LaPdSb (F-43m)

The starting structure is a calculated one from the Alexandria database (agm002179822).

HSE06: hybrid DFT (our DFT code), gave the structure
r2SCAN: meta-GGA DFT (our DFT code), relaxed for itself

Computing times, on virtual CPUs of a shared AMD EPYC server
Method | k-points | One run
HSE06 (our DFT code) | 7×7×7 | 35 s on 2 CPUs
HSE06 (VASP) | 7×7×7 | not given
r2SCAN (our DFT code) | 7×7×7 | 12 s on 1 CPU
SCAN+rVV10 (VASP) | 7×7×7 | not given
rSCAN (GPAW) | 7×7×7 | not given
B1WC (VASP) | 4×4×4 | not given
RPA@r2SCAN (VASP) | n/a | not given
One run is the wall time to compute the 3-atom cell from scratch, at fixed geometry with those k-points, plus any analysis of its bands, orbitals and charges, which differs between methods. The RPA's time for a cell covers about twenty starts of its program, on the primitive cell and several k-meshes, which count as one run.

Spin-orbit coupling is left out of the properties listed below, though the crystal holds Sb. For the thermal conductivity, force constants were fitted to randomly displaced supercells, with k-meshes of their own, for the phonons' Boltzmann equation with three-phonon, four-phonon and isotope scattering. The crystal is perfect, ordered and at its 0 K volume, and conduction and scattering by electrons are left out. With r2SCAN or PBEsol, half of about 90 measured crystals came within a fifth and nine in ten within a factor of 2, not counting the softest and most anharmonic, for which no value is given. Heat that tunnels between modes is added, by Wigner's formula. Where vibrations are sensitive to thermal motion, as here, PBEsol has typically come out a sixth too low.

The crystal is cubic (F-43m). Its primitive cell in extended XYZ format, in Å:
3
Lattice="0 3.4051 3.4051 3.4051 0 3.4051 3.4051 3.4051 0" pbc="T T T"
Pd 5.108 5.108 5.108
Sb 3.405 3.405 3.405
La 0 0 0

At 0 K, PBEsol in our DFT code finds no imaginary vibration at the zone centre. The RPA's numerical error is about 5 meV per atom in a crystal with a clear gap and 15 in one without, or at times three times that, so it doesn't resolve smaller differences. In RPA@r2SCAN (VASP), at the HSE06 geometry, this crystal's formation energy from the elements is −1.198 eV/atom.

Method | Band gap (eV) | Formation energy (eV/atom) | Volume per atom (Å³) | Mean lattice thermal conductivity at 300 K (W/(m K))
HSE06 | 0.60 | −1.377 | 26.32 | n/a
r2SCAN | 0.45 | −1.249 | 26.54 | 1.65

In HSE06 the gap is indirect; the valence edge is mainly Sb p, La d and Pd p; the conduction edge is mainly Pd d and La d. The hybrid B1WC in the program VASP disagrees on the band gap, giving 0.88 eV.

A sample of this composition has been made, with a cell that fits P63mc (Gutmann et al., 2022).